Crystal record: Nb3TaTi4 (P4/mmm)

Nb3TaTi4 was built from Nb3WMo4 (P4/mmm) by replacing W by Ta, then replacing Mo by Ti.

Our DFT code relaxed the cell in r2SCAN, with our DFT code's soft PAW datasets, plane waves to 500 eV, Gaussian smearing of 0.1 eV. A copy was also relaxed with PBEsol (our DFT code) and the machine-learned potential MACE-MPA-0.

Computing times, on virtual CPUs of a shared AMD EPYC server
Method | k-points | One run
r2SCAN (our DFT code) | 11×11×3 | 54 s on 1 CPU
PBEsol (our DFT code) | 11×11×3 | 71 s on 1 CPU
MS-PBEl (VASP) | 11×11×3 | not given
r2SCAN (our DFT code, second run) | 11×11×3 | 93 s on 1 CPU
MACE-MPA-0 | n/a | under 1 s on 1 CPU
One run is the wall time to compute the 8-atom cell from scratch, at fixed geometry with those k-points, plus any analysis of its bands, orbitals and charges, which differs between methods.

A machine-learned potential finds that this structure, once disturbed, distorts and gains at least 11 meV per atom. r2SCAN: This metal's shear constants change too much with the k-mesh or smearing to give. The density of states is a broadened average over interpolated bands, and can be 20% or more from the value at the Fermi level itself. A review of the runs doubts the bulk modulus from MACE-MPA-0, as this method may have relaxed the cell to another structure than the given one.

The crystal is tetragonal (P4/mmm). Its primitive cell in extended XYZ format, in Å:
8
Lattice="3.2879 0 0 0 3.2879 0 0 0 12.8278" pbc="T T T"
Nb 0 0 0
Nb 0 0 3.205
Nb 0 0 9.623
Ti 1.644 1.644 1.605
Ti 1.644 1.644 11.223
Ti 1.644 1.644 4.801
Ti 1.644 1.644 8.026
Ta 0 0 6.414

Property | r2SCAN | PBEsol | MACE-MPA-0
Formation energy (eV/atom) | 0.106 | 0.076 | 0.077
Volume per atom (Å³) | 17.33 | 16.78 | 17.62
Bulk modulus (GPa) | 142 | 149 | 106
Density of states at E_F (states/eV per atom) | 1.90 | 1.89 | n/a
Highest phonon at Γ (cm⁻¹) | n/a | 218 | 177

It has no band gap in r2SCAN, and the states at the Fermi level are mainly Ti d and Nb d.

At 0 K, PBEsol finds no imaginary vibration at the zone centre, though MACE-MPA-0 finds it unstable, with imaginary vibration in a supercell of 32 atoms (down to 49i cm⁻¹). In r2SCAN it is unstable against its elements.